Relaxed structures: NbCo2

In NbCo2, one Co atom in 16 was replaced by Be or Hf. All runs used one cell of 24 atoms, in which the atoms and the lattice relaxed.

Be substituting for Co in NbCo2 (Fd-3m), 1 in 16, relaxed in r2SCAN:
{"group": "R-3m", "cell": {"a": 9.471, "c": 11.409}, "sites": [["Be", "3a", 0, 0, 0], ["Co", "9e", 0, 0.5, 0], ["Co", "18g", 0, 0.2497, 0.5], ["Co", "18h", 0.0833, 0.1667, 0.1626], ["Nb", "6c", 0, 0, 0.3735], ["Nb", "18h", 0.0004, 0.5002, 0.3744]]}

Be substituting for Co in NbCo2 (Fd-3m), 1 in 16, relaxed in PBEsol:
{"group": "R-3m", "cell": {"a": 9.43, "c": 11.354}, "sites": [["Be", "3a", 0, 0, 0], ["Co", "9e", 0, 0.5, 0], ["Co", "18g", 0, 0.2497, 0.5], ["Co", "18h", 0.0833, 0.1666, 0.1625], ["Nb", "6c", 0, 0, 0.3735], ["Nb", "18h", 0.0009, 0.5005, 0.3745]]}

Hf substituting for Co in NbCo2 (Fd-3m), 1 in 16, relaxed in r2SCAN:
{"group": "R-3m", "cell": {"a": 9.591, "c": 11.653}, "sites": [["Co", "9e", 0, 0.5, 0], ["Co", "18g", 0, 0.2493, 0.5], ["Co", "18h", 0.0857, 0.1713, 0.1711], ["Hf", "3a", 0, 0, 0], ["Nb", "6c", 0, 0, 0.3789], ["Nb", "18h", 0.0169, 0.5084, 0.3749]]}

Hf substituting for Co in NbCo2 (Fd-3m), 1 in 16, relaxed in PBEsol:
{"group": "R-3m", "cell": {"a": 9.541, "c": 11.611}, "sites": [["Co", "9e", 0, 0.5, 0], ["Co", "18g", 0, 0.2492, 0.5], ["Co", "18h", 0.0854, 0.1708, 0.1716], ["Hf", "3a", 0, 0, 0], ["Nb", "6c", 0, 0, 0.3786], ["Nb", "18h", 0.0164, 0.5082, 0.3748]]}
